Relaxed structures: GaB4N5

The amount of C in GaB4N5 was varied, by putting it in place of one N atom (site 1 of 5) in cells of 30 and 10 atoms. In each cell the atoms and the lattice relaxed.

C substituting for N (site 1 of 5) in GaB4N5 (R3m), 6.67% C, spin-polarized, relaxed in r2SCAN (VASP):
30
Lattice="-4.0133 0.0001 -2.3199 0.0024 0.0001 4.6356 1.3364 11.1972 -0.7716" pbc="T T T"
N -2.675 0.932 -1.544
B -2.676 2.461 -1.546
N -2.676 7.139 -1.545
B -2.676 8.687 -1.549
N -1.346 3.001 -0.769
B -1.342 4.542 -0.771
N -1.329 9.198 -0.778
Ga -1.345 11.141 -0.769
N -2.676 5.07 -0.001
N 0 5.07 -0.001
B -2.676 6.611 -0.001
B 0 6.612 0
N -1.339 0.932 0.77
B -1.337 2.461 0.772
N -1.339 7.139 0.771
B -1.335 8.687 0.774
N -2.666 3 1.549
N 0.001 3 1.536
B -2.671 4.542 1.546
B 0.001 4.542 1.541
N -0.009 9.199 1.54
Ga -2.672 11.144 1.537
Ga 0.008 11.144 1.547
N -2.674 9.199 1.555
N -1.336 5.07 2.318
B -1.336 6.612 2.318
C 0 0.925 3.091
B 0.001 2.472 3.091
N 0.003 7.14 3.09
B -0.001 8.688 3.092

C substituting for N (site 1 of 5) in GaB4N5 (R3m), 6.67% C, spin-polarized, relaxed in PBEsol (VASP):
30
Lattice="-3.9989 0 -2.3097 0.0008 0 4.618 1.3326 11.1926 -0.7694" pbc="T T T"
N -2.666 0.937 -1.539
B -2.666 2.464 -1.54
N -2.666 7.134 -1.538
B -2.666 8.683 -1.541
N -1.34 3 -0.766
B -1.336 4.543 -0.768
N -1.324 9.188 -0.775
Ga -1.338 11.131 -0.767
N -2.667 5.066 0
N 0 5.067 -0.001
B -2.666 6.61 0
B 0 6.611 -0.001
N -1.333 0.937 0.769
B -1.333 2.464 0.769
N -1.334 7.134 0.769
B -1.331 8.683 0.77
N -2.658 3 1.543
N 0 3 1.531
B -2.662 4.543 1.541
B 0 4.543 1.536
N -2.665 9.188 1.549
N -0.009 9.188 1.534
Ga -2.665 11.132 1.533
Ga 0.005 11.132 1.542
N -1.332 5.067 2.309
B -1.332 6.611 2.309
C 0 0.928 3.079
B 0.001 2.479 3.079
N 0.002 7.135 3.078
B -0.001 8.684 3.08

C substituting for N (site 1 of 5) in GaB4N5 (R3m), 20% C, relaxed in r2SCAN (VASP):
10
Lattice="-2.6567 0 0 -1.3283 0 -2.3007 1.3283 -11.3891 0.7669" pbc="T T T"
N -2.657 -6.214 -1.534
B -2.657 -4.67 -1.534
C -1.328 -10.415 -0.767
B -1.328 -8.821 -0.767
N -1.328 -4.142 -0.767
B -1.328 -2.592 -0.767
N 0 -8.286 0
B 0 -6.742 0
N 0 -2.082 0
Ga 0 -0.134 0

C substituting for N (site 1 of 5) in GaB4N5 (R3m), 20% C, relaxed in PBEsol (VASP):
10
Lattice="-2.6464 0 0 -1.3232 0 -2.2918 1.3232 -11.3866 0.7639" pbc="T T T"
N -2.646 -6.213 -1.528
B -2.646 -4.668 -1.528
C -1.323 -10.406 -0.764
B -1.323 -8.813 -0.764
N -1.323 -4.144 -0.764
B -1.323 -2.592 -0.764
N 0 -8.283 0
B 0 -6.737 0
N 0 -2.088 0
Ga 0 -0.142 0
